Relaxed structures: Cu3AsS4

In Cu3AsS4, every As atom was replaced by P, Sb or Bi. Each began in the structure of Cu3AsS4, and the atoms and the lattice relaxed within its symmetry.

Cu3AsS4 (P-43m), relaxed in SOGGA (VASP):
{"group": "P-43m", "cell": {"a": 5.205}, "sites": [["As", "1a", 0, 0, 0], ["Cu", "3c", 0, 0.5, 0.5], ["S", "4e", 0.2556, 0.2556, 0.2556]]}

Cu3AsS4 (P-43m), relaxed in LDA (GPAW):
{"group": "P-43m", "cell": {"a": 5.185}, "sites": [["As", "1a", 0, 0, 0], ["Cu", "3c", 0, 0.5, 0.5], ["S", "4e", 0.257, 0.257, 0.257]]}

Cu3PS4 (P-43m), relaxed in LDA (GPAW):
{"group": "P-43m", "cell": {"a": 5.08}, "sites": [["Cu", "3c", 0, 0.5, 0.5], ["P", "1a", 0, 0, 0], ["S", "4e", 0.2395, 0.2395, 0.2395]]}

Cu3BiS4 (P-43m), relaxed in SOGGA (VASP):
{"group": "P-43m", "cell": {"a": 5.379}, "sites": [["Bi", "1a", 0, 0, 0], ["Cu", "3c", 0, 0.5, 0.5], ["S", "4e", 0.2771, 0.2771, 0.2771]]}

Cu3BiS4 (P-43m), relaxed in LDA (GPAW):
{"group": "P-43m", "cell": {"a": 5.352}, "sites": [["Bi", "1a", 0, 0, 0], ["Cu", "3c", 0, 0.5, 0.5], ["S", "4e", 0.2772, 0.2772, 0.2772]]}

Cu3BiS4 (P-43m), relaxed in HSE06 (our DFT code):
{"group": "P-43m", "cell": {"a": 5.461}, "sites": [["Bi", "1a", 0, 0, 0], ["Cu", "3c", 0, 0.5, 0.5], ["S", "4e", 0.2684, 0.2684, 0.2684]]}

Cu3SbS4 (P-43m), held on the lattice of Cu3AsS4, relaxed in LDA (GPAW):
{"group": "P-43m", "cell": {"a": 5.186}, "sites": [["Cu", "3c", 0, 0.5, 0.5], ["S", "4e", 0.2676, 0.2676, 0.2676], ["Sb", "1a", 0, 0, 0]]}

Cu3SbS4 (P-43m), held on the lattice of Cu3AsS4, relaxed in HSE06 (our DFT code):
{"group": "P-43m", "cell": {"a": 5.282}, "sites": [["Cu", "3c", 0, 0.5, 0.5], ["S", "4e", 0.2583, 0.2583, 0.2583], ["Sb", "1a", 0, 0, 0]]}
